Relaxed structures: C2HgN2Se2

In C2HgN2Se2, every Hg atom was replaced by Mg, Cu, Zn or Cd. Each began in the structure of C2HgN2Se2, and the atoms and the lattice relaxed within its symmetry.

C2HgN2Se2 (P21/c), relaxed in r2SCAN+D3(BJ)-ATM:
{"group": "P2_1/c", "cell": {"a": 6.116, "b": 4.24, "c": 11.591, "beta": 92.0}, "sites": [["C", "4e", 0.45, 0.7205, 0.1257], ["Hg", "2a", 0, 0, 0], ["N", "4e", 0.3639, 0.2437, 0.8865], ["Se", "4e", 0.1636, 0.6506, 0.1542]]}

C2MgN2Se2 (P21/c), unstable to distortion according to a learned potential, relaxed in r2SCAN+D3(BJ)-ATM:
{"group": "P2_1/c", "cell": {"a": 5.504, "b": 3.905, "c": 12.752, "beta": 91.5}, "sites": [["C", "4e", 0.4973, 0.2463, 0.8926], ["Mg", "2a", 0, 0, 0], ["N", "4e", 0.3143, 0.6384, 0.5797], ["Se", "4e", 0.2006, 0.117, 0.3504]]}

C2CuN2Se2 (C2/m), spin-polarized, unstable to distortion according to a learned potential, relaxed in r2SCAN+D3(BJ)-ATM:
{"group": "C2/m", "cell": {"a": 12.22, "b": 3.544, "c": 5.801, "beta": 95.83}, "sites": [["C", "4i", 0.127, 0.5, 0.4372], ["Cu", "2a", 0, 0, 0], ["N", "4i", 0.1283, 0.5, 0.6376], ["Se", "4i", 0.1324, 0.5, 0.1232]]}

C2ZnN2Se2 (P21/c), unstable to distortion according to a learned potential, relaxed in r2SCAN+D3(BJ)-ATM:
{"group": "P2_1/c", "cell": {"a": 5.491, "b": 3.929, "c": 12.665, "beta": 92.77}, "sites": [["C", "4e", 0.4973, 0.7071, 0.6077], ["N", "4e", 0.3062, 0.5954, 0.5831], ["Se", "4e", 0.2025, 0.1525, 0.354], ["Zn", "2a", 0, 0, 0]]}

C2CdN2Se2 (P21/c), unstable to distortion according to a learned potential, relaxed in r2SCAN+D3(BJ)-ATM:
{"group": "P2_1/c", "cell": {"a": 5.755, "b": 3.936, "c": 12.538, "beta": 91.32}, "sites": [["C", "4e", 0.4708, 0.2315, 0.3878], ["Cd", "2a", 0, 0, 0], ["N", "4e", 0.3454, 0.6617, 0.5911], ["Se", "4e", 0.1805, 0.0975, 0.3513]]}

C2CuN2Se2 (P21/c), held on the lattice of C2HgN2Se2, spin-polarized, relaxed in rVV10:
{"group": "P2_1/c", "cell": {"a": 6.157, "b": 4.269, "c": 11.475, "beta": 91.71}, "sites": [["C", "4e", 0.4389, 0.703, 0.1188], ["Cu", "2a", 0, 0, 0], ["N", "4e", 0.3739, 0.2479, 0.8849], ["Se", "4e", 0.1439, 0.6212, 0.1296]]}
